Crystal record: Hf2SnGeO8 (Cm)

Hf2SnGeO8 was built from Hf2TiGeO8 (Cm; itself made from TiO2 by substitution) by replacing Ti by Sn.

We optimised the atoms and lattice with plane-wave r2SCAN in VASP, keeping the symmetry. We then ran G0W0@PBE (VASP) on the result. For comparison we relaxed it with PBEsol (VASP) and the machine-learned potential SevenNet-0.

Computing times, on virtual CPUs of a shared Intel Xeon server
Method | k-points | One run
r2SCAN (VASP) | 7×7×4 | not given
r2SCAN (GPAW) | 7×7×4 | 18 min on 8 CPUs
PBEsol (VASP) | 7×7×4 | not given
mBJ (VASP) | 7×7×4 | not given
PBE0 (VASP) | 4×4×2 | not given
G0W0@PBE (VASP) | 3×3×2 | not given
SevenNet-0 | n/a | under 1 s on 1 CPU
One run is the wall time to compute the 12-atom cell from scratch, at fixed geometry with those k-points, plus any analysis of its bands, orbitals and charges, which differs between methods.

The G0W0@PBE gap is rough, as its k-mesh is coarse.

The crystal is monoclinic (Cm). Its primitive cell in extended XYZ format, in Å:
12
Lattice="6.6068 -0.0227 0.0335 5.4575 3.7237 0.0335 -1.857 -0.5697 6.5235" pbc="T T T"
O -0.021 -0.006 2.575
O 6.589 2.021 4.651
O 1.473 0.452 0.06
O 10.073 3.09 4.118
O 8.251 2.531 2.351
O 8.619 2.644 6.455
O 2.028 0.622 4.293
O 3.794 1.164 1.869
Sn -0.086 -0.026 4.661
Ge 8.426 2.585 4.725
Hf 1.809 0.555 1.923
Hf 10.286 3.156 1.863

Hf has 6 O at 1.90 to 2.38 Å; Sn has 6 O at 1.95 to 2.24 Å; Ge has 5 O at 1.74 to 2.04 Å.

Property | r2SCAN | G0W0@PBE | PBEsol | SevenNet-0
Band gap (eV) | 3.18 | 4.35 | 2.54 | n/a
Formation energy (eV/atom) | −2.765 | n/a | −2.604 | −2.553
Volume per atom (Å³) | 13.46 | n/a | 13.48 | 13.90
Harmonic-mean electron mass (m_e) | 0.468 | n/a | 0.458 | n/a

In r2SCAN the gap is indirect; the valence edge is mainly O p; the conduction edge is mainly Sn s, Ge s and O s.

At 0 K, SevenNet-0 finds it unstable, with imaginary vibration at the zone centre (down to 41i cm⁻¹).